Relaxed structures: Hf5S8Se2

One point defect at a time was put into Hf5S8Se2: S vacancy (site 2 of 8); Se-on-S antisite (site 8 of 8); Se vacancy (site 2 of 2). The perfect cell has 45 atoms. Its lattice was held, and the atoms relaxed.

Hf5S8Se2 (P3m1), relaxed in r2SCAN+D3(BJ)-ATM:
{"group": "P3m1", "cell": {"a": 3.658, "c": 29.948}, "sites": [["Hf", "1a", 0, 0, 0.2029], ["Hf", "1a", 0, 0, 0.3992], ["Hf", "1a", 0, 0, 0.6044], ["Hf", "1a", 0, 0, 0.8006], ["Hf", "1a", 0, 0, 0.9977], ["S", "1b", "1/3", "2/3", 0.0453], ["S", "1b", "1/3", "2/3", 0.2497], ["S", "1b", "1/3", "2/3", 0.4467], ["S", "1b", "1/3", "2/3", 0.6512], ["S", "1b", "1/3", "2/3", 0.8482], ["S", "1c", "2/3", "1/3", 0.3516], ["S", "1c", "2/3", "1/3", 0.7531], ["S", "1c", "2/3", "1/3", 0.9502], ["Se", "1c", "2/3", "1/3", 0.1489], ["Se", "1c", "2/3", "1/3", 0.5503]]}

A neutral S vacancy (site 2 of 8) in Hf5S8Se2 (P3m1), 45-atom cell, relaxed in r2SCAN+D3(BJ):
{"group": "P31m", "cell": {"a": 6.329, "c": 29.724}, "sites": [["Hf", "3c", 0, 0.3333, 0.801], ["Hf", "3c", 0, "1/3", 0.6046], ["Hf", "3c", 0, 0.3333, 0.3989], ["Hf", "3c", 0, 0.3335, 0.2024], ["Hf", "3c", 0, 0.387, 0.0009], ["S", "1a", 0, 0, 0.3509], ["S", "1a", 0, 0, 0.7532], ["S", "2b", "1/3", "2/3", 0.3509], ["S", "2b", "1/3", "2/3", 0.7532], ["S", "2b", "1/3", "2/3", 0.9481], ["S", "3c", 0, 0.6666, 0.2495], ["S", "3c", 0, 0.6667, 0.6518], ["S", "3c", 0, 0.6667, 0.4468], ["S", "3c", 0, 0.6672, 0.8493], ["S", "3c", 0, 0.7022, 0.0445], ["Se", "1a", 0, 0, 0.148], ["Se", "1a", 0, 0, 0.5501], ["Se", "2b", "1/3", "2/3", 0.1477], ["Se", "2b", "1/3", "2/3", 0.5501]]}

A neutral S vacancy (site 2 of 8) in Hf5S8Se2 (P3m1), 45-atom cell, relaxed in rVV10:
{"group": "P31m", "cell": {"a": 6.398, "c": 29.613}, "sites": [["Hf", "3c", 0, 0.3333, 0.8013], ["Hf", "3c", 0, "1/3", 0.605], ["Hf", "3c", 0, 0.3333, 0.3988], ["Hf", "3c", 0, 0.3335, 0.2026], ["Hf", "3c", 0, 0.3871, 0.0004], ["S", "1a", 0, 0, 0.35], ["S", "1a", 0, 0, 0.7527], ["S", "2b", "1/3", "2/3", 0.35], ["S", "2b", "1/3", "2/3", 0.7527], ["S", "2b", "1/3", "2/3", 0.9469], ["S", "3c", 0, 0.6666, 0.2503], ["S", "3c", 0, 0.6667, 0.6528], ["S", "3c", 0, 0.6667, 0.4476], ["S", "3c", 0, 0.6675, 0.8504], ["S", "3c", 0, 0.7023, 0.0449], ["Se", "1a", 0, 0, 0.1468], ["Se", "1a", 0, 0, 0.5491], ["Se", "2b", "1/3", "2/3", 0.1464], ["Se", "2b", "1/3", "2/3", 0.5491]]}

A neutral S vacancy (site 2 of 8) in Hf5S8Se2 (P3m1), 45-atom cell, relaxed in r2SCAN+D3(BJ)-ATM:
{"group": "P31m", "cell": {"a": 6.336, "c": 29.948}, "sites": [["Hf", "3c", 0, 0.6127, 0.999], ["Hf", "3c", 0, 0.6666, 0.7976], ["Hf", "3c", 0, 0.6667, 0.6011], ["Hf", "3c", 0, "2/3", 0.3955], ["Hf", "3c", 0, 0.6667, 0.1989], ["S", "1a", 0, 0, 0.2464], ["S", "1a", 0, 0, 0.6488], ["S", "2b", "1/3", "2/3", 0.0514], ["S", "2b", "1/3", "2/3", 0.2464], ["S", "2b", "1/3", "2/3", 0.6488], ["S", "3c", 0, 0.2976, 0.9557], ["S", "3c", 0, 0.3328, 0.151], ["S", "3c", 0, 0.3333, 0.5536], ["S", "3c", 0, 0.3333, 0.3487], ["S", "3c", 0, 0.3334, 0.751], ["Se", "1a", 0, 0, 0.4495], ["Se", "1a", 0, 0, 0.8517], ["Se", "2b", "1/3", "2/3", 0.4495], ["Se", "2b", "1/3", "2/3", 0.852]]}

A neutral Se-on-S antisite (site 8 of 8) in Hf5S8Se2 (P3m1), 45-atom cell, relaxed in r2SCAN+D3(BJ):
{"group": "P31m", "cell": {"a": 6.329, "c": 29.724}, "sites": [["Hf", "3c", 0, 0.6635, 0.9961], ["Hf", "3c", 0, "2/3", 0.3997], ["Hf", "3c", 0, "2/3", 0.6043], ["Hf", "3c", 0, 0.6667, 0.7999], ["Hf", "3c", 0, 0.6668, 0.2041], ["S", "1a", 0, 0, 0.2512], ["S", "1a", 0, 0, 0.4476], ["S", "1a", 0, 0, 0.6514], ["S", "1a", 0, 0, 0.8478], ["S", "2b", "1/3", "2/3", 0.0443], ["S", "2b", "1/3", "2/3", 0.2512], ["S", "2b", "1/3", "2/3", 0.4476], ["S", "2b", "1/3", "2/3", 0.6514], ["S", "2b", "1/3", "2/3", 0.8478], ["S", "3c", 0, 0.3309, 0.9484], ["S", "3c", 0, 0.3333, 0.3517], ["S", "3c", 0, 0.3333, 0.752], ["Se", "1a", 0, 0, 0.0501], ["Se", "3c", 0, "1/3", 0.5499], ["Se", "3c", 0, 0.3339, 0.1496]]}

A neutral Se-on-S antisite (site 8 of 8) in Hf5S8Se2 (P3m1), 45-atom cell, relaxed in rVV10:
{"group": "P31m", "cell": {"a": 6.398, "c": 29.613}, "sites": [["Hf", "3c", 0, 0.6633, 0.9958], ["Hf", "3c", 0, 0.6667, 0.8], ["Hf", "3c", 0, "2/3", 0.6047], ["Hf", "3c", 0, 0.6667, 0.3996], ["Hf", "3c", 0, 0.6668, 0.2044], ["S", "1a", 0, 0, 0.2521], ["S", "1a", 0, 0, 0.4484], ["S", "1a", 0, 0, 0.6525], ["S", "1a", 0, 0, 0.8486], ["S", "2b", "1/3", "2/3", 0.0449], ["S", "2b", "1/3", "2/3", 0.2522], ["S", "2b", "1/3", "2/3", 0.4484], ["S", "2b", "1/3", "2/3", 0.6525], ["S", "2b", "1/3", "2/3", 0.8487], ["S", "3c", 0, 0.3307, 0.9474], ["S", "3c", 0, 0.3333, 0.3509], ["S", "3c", 0, 0.3333, 0.7512], ["Se", "1a", 0, 0, 0.0511], ["Se", "3c", 0, 0.3333, 0.5488], ["Se", "3c", 0, 0.3341, 0.1485]]}

A neutral Se-on-S antisite (site 8 of 8) in Hf5S8Se2 (P3m1), 45-atom cell, relaxed in r2SCAN+D3(BJ)-ATM:
{"group": "P31m", "cell": {"a": 6.336, "c": 29.948}, "sites": [["Hf", "3c", 0, 0.3333, 0.7959], ["Hf", "3c", 0, "1/3", 0.3957], ["Hf", "3c", 0, "1/3", 0.6003], ["Hf", "3c", 0, 0.3333, 0.2001], ["Hf", "3c", 0, 0.3365, 0.0039], ["S", "1a", 0, 0, 0.1526], ["S", "1a", 0, 0, 0.349], ["S", "1a", 0, 0, 0.5528], ["S", "1a", 0, 0, 0.7492], ["S", "2b", "1/3", "2/3", 0.1525], ["S", "2b", "1/3", "2/3", 0.349], ["S", "2b", "1/3", "2/3", 0.5528], ["S", "2b", "1/3", "2/3", 0.7492], ["S", "2b", "1/3", "2/3", 0.9561], ["S", "3c", 0, 0.6667, 0.2477], ["S", "3c", 0, 0.6667, 0.6479], ["S", "3c", 0, 0.6691, 0.0512], ["Se", "1a", 0, 0, 0.9502], ["Se", "3c", 0, 0.6662, 0.85], ["Se", "3c", 0, "2/3", 0.4498]]}

A neutral Se vacancy (site 2 of 2) in Hf5S8Se2 (P3m1), 45-atom cell, spin-polarized, relaxed in r2SCAN+D3(BJ):
{"group": "P31m", "cell": {"a": 6.329, "c": 29.724}, "sites": [["Hf", "3c", 0, "1/3", 0.8005], ["Hf", "3c", 0, 0.3333, 0.6043], ["Hf", "3c", 0, 0.3333, 0.9975], ["Hf", "3c", 0, 0.3335, 0.3991], ["Hf", "3c", 0, 0.3871, 0.2069], ["S", "1a", 0, 0, 0.3511], ["S", "1a", 0, 0, 0.7525], ["S", "1a", 0, 0, 0.9496], ["S", "2b", "1/3", "2/3", 0.3508], ["S", "2b", "1/3", "2/3", 0.7525], ["S", "2b", "1/3", "2/3", 0.9496], ["S", "3c", 0, 0.6666, 0.4469], ["S", "3c", 0, 0.6667, 0.8485], ["S", "3c", 0, 0.6667, 0.6514], ["S", "3c", 0, 0.6671, 0.0457], ["S", "3c", 0, 0.7034, 0.2494], ["Se", "1a", 0, 0, 0.5498], ["Se", "2b", "1/3", "2/3", 0.147], ["Se", "2b", "1/3", "2/3", 0.5498]]}

A neutral Se vacancy (site 2 of 2) in Hf5S8Se2 (P3m1), 45-atom cell, spin-polarized, relaxed in rVV10 (doubtful):
{"group": "P31m", "cell": {"a": 6.398, "c": 29.613}, "sites": [["Hf", "3c", 0, "1/3", 0.8008], ["Hf", "3c", 0, 0.3333, 0.6046], ["Hf", "3c", 0, 0.3334, 0.9976], ["Hf", "3c", 0, 0.3336, 0.3988], ["Hf", "3c", 0, 0.3848, 0.2062], ["S", "1a", 0, 0, 0.35], ["S", "1a", 0, 0, 0.7521], ["S", "1a", 0, 0, 0.949], ["S", "2b", "1/3", "2/3", 0.3496], ["S", "2b", "1/3", "2/3", 0.7521], ["S", "2b", "1/3", "2/3", 0.949], ["S", "3c", 0, 0.6666, 0.4475], ["S", "3c", 0, "2/3", 0.6524], ["S", "3c", 0, "2/3", 0.8496], ["S", "3c", 0, 0.6673, 0.0467], ["S", "3c", 0, 0.7002, 0.2502], ["Se", "1a", 0, 0, 0.5487], ["Se", "2b", "1/3", "2/3", 0.1453], ["Se", "2b", "1/3", "2/3", 0.5487]]}

A neutral Se vacancy (site 2 of 2) in Hf5S8Se2 (P3m1), 45-atom cell, spin-polarized, relaxed in r2SCAN+D3(BJ)-ATM:
{"group": "P31m", "cell": {"a": 6.336, "c": 29.948}, "sites": [["Hf", "3c", 0, 0.6127, 0.793], ["Hf", "3c", 0, 0.6665, 0.6009], ["Hf", "3c", 0, 0.6667, 0.3958], ["Hf", "3c", 0, "2/3", 0.1995], ["Hf", "3c", 0, 0.6667, 0.0026], ["S", "1a", 0, 0, 0.05], ["S", "1a", 0, 0, 0.2471], ["S", "1a", 0, 0, 0.6485], ["S", "2b", "1/3", "2/3", 0.05], ["S", "2b", "1/3", "2/3", 0.2471], ["S", "2b", "1/3", "2/3", 0.6488], ["S", "3c", 0, 0.2964, 0.7508], ["S", "3c", 0, 0.3329, 0.9547], ["S", "3c", 0, 0.3333, 0.349], ["S", "3c", 0, 0.3333, 0.1519], ["S", "3c", 0, 0.3334, 0.5535], ["Se", "1a", 0, 0, 0.4499], ["Se", "2b", "1/3", "2/3", 0.4499], ["Se", "2b", "1/3", "2/3", 0.8525]]}
